Orthorhombic Cd2Hg3S2Te3 from first principles

The starting structure is that of HgTe (Fm-3m), with 2/5 of the Te replaced by S and 2/5 of the Hg replaced by Cd in one ordered arrangement.

How was it computed?
The geometry is from r2SCAN (VASP, 450 eV cutoff) under symmetry constraints. Single-point runs followed with the hybrid HSE06 (VASP). Values from PBEsol (Quantum ESPRESSO) follow a separate relaxation.

Computing times, on virtual CPUs of a shared Intel Xeon server
Method | k-points | One run
r2SCAN (VASP) | 8×8×8 | not given
r2SCAN (GPAW) | 8×8×8 | 47 min on 8 CPUs
PBEsol (Quantum ESPRESSO) | 8×8×8 | not given
MS-PBEl (VASP) | 8×8×8 | not given
HSE06 (VASP) | 8×8×8 | not given
One run is the wall time to compute the 10-atom cell from scratch, at fixed geometry with those k-points, plus any analysis of its bands, orbitals and charges, which differs between methods. HSE06 (VASP) takes its exact exchange from every second k-point along each axis.

A machine-learned potential finds that this structure, once disturbed, distorts and gains at least 78 meV per atom. The formation energy's elemental references include the S8 molecule. HSE06 tends to make a metal's bands too wide and its moments too large, so a GGA is often nearer to measurement. The density of states is a broadened average over interpolated bands, and can be 20% or more from the value at the Fermi level itself.

What does the calculation predict?
Formation energy (eV/atom): r2SCAN gives −0.195, PBEsol gives −0.144
Volume per atom (Å³): r2SCAN gives 25.58, PBEsol gives 24.42
Density of states at E_F (states/eV per atom): r2SCAN gives 0.35, HSE06 gives 0.24, PBEsol gives 0.40

It has no band gap in r2SCAN. It has none in HSE06 either.

What is known of its stability?
At 0 K, the machine-learned potential PET-OMat-S finds it unstable, with imaginary vibration at the zone centre (down to 62i cm⁻¹).

Where are the atoms?
The crystal is orthorhombic, Imm2 (No. 44), with a = 4.154 Å, b = 5.823 Å, c = 21.147 Å. Its sites are S 2b (0, 1/2, 0.4052), 2b (1/2, 0, 0.0999); Cd 2a (0, 0, 0.3976), 2a (0, 0, 0.1751); Te 2b (0, 1/2, 0.0013), 2b (1/2, 0, 0.2993), 2b (0, 1/2, 0.2047); Hg 2a (0, 0, 0.9945), 2a (0, 0, 0.8171), 2a (0, 0, 0.6053).